Orthorhombic MgAsP from first principles

This crystal was built from MgAs2 (I4122) by making a 1 + 1 superlattice of As and P (001) planes.

HSE06: hybrid DFT (VASP), gave the structure
r2SCAN: meta-GGA DFT (VASP), relaxed for itself
MACE-MPA-0: machine-learned potential, relaxed for itself
GLLB-SC: DFT with a model potential (GPAW), at the HSE06 geometry

Computing times, on virtual CPUs of a shared Intel Xeon server
Method | k-points | One run
HSE06 (VASP) | 3×3×3 | not given
r2SCAN (VASP) | 7×7×7 | not given
GLLB-SC (GPAW) | 7×7×7 | 3.2 min on 2 CPUs
HSEsol (VASP) | 4×4×4 | not given
MACE-MPA-0 | n/a | under 1 s on 1 CPU
One run is the wall time to compute the 6-atom cell from scratch, at fixed geometry with those k-points, plus any analysis of its bands, orbitals and charges, which differs between methods. Semilocal runs correct the energies, forces and stresses of HSE06 (VASP) and HSEsol (VASP) for a coarse k-mesh, and a single run's time leaves them out.

The formation energy's elemental references include orthorhombic P. The HSE06 k-mesh is coarse, which can put its gap about 0.1 eV off.

Orthorhombic, I212121 (No. 24), with a = 4.485 Å, b = 7.532 Å, c = 8.045 Å
Mg 4a (0.867, 0, 1/4)
P 4c (0, 1/4, 0.824)
As 4b (1/4, 0.055, 0)

Mg has 2 As at 2.68 and 2 P at 2.57 Å.

Band gap (eV): HSE06 gives 1.76, r2SCAN gives 1.37, GLLB-SC gives 1.99
Formation energy (eV/atom): HSE06 gives −0.416, r2SCAN gives −0.431, MACE-MPA-0 gives −0.252
Volume per atom (Å³): HSE06 gives 22.65, r2SCAN gives 22.73, MACE-MPA-0 gives 22.73
Bulk modulus (GPa): HSE06 gives 45, r2SCAN gives 45, MACE-MPA-0 gives 46
Harmonic-mean electron mass (m_e): r2SCAN gives 0.197
Harmonic-mean hole mass (m_e): r2SCAN gives 0.34
Shear modulus (GPa): HSE06 gives 23, r2SCAN gives 23, MACE-MPA-0 gives 15
Debye temperature from elasticity (K): HSE06 gives 313, r2SCAN gives 316, MACE-MPA-0 gives 257

In HSE06 the gap is direct.

At 0 K, PBEsol in the program VASP finds no imaginary vibration at the zone centre, though MACE-MPA-0 finds it unstable, with imaginary vibration in a supercell of 48 atoms (down to 34i cm⁻¹).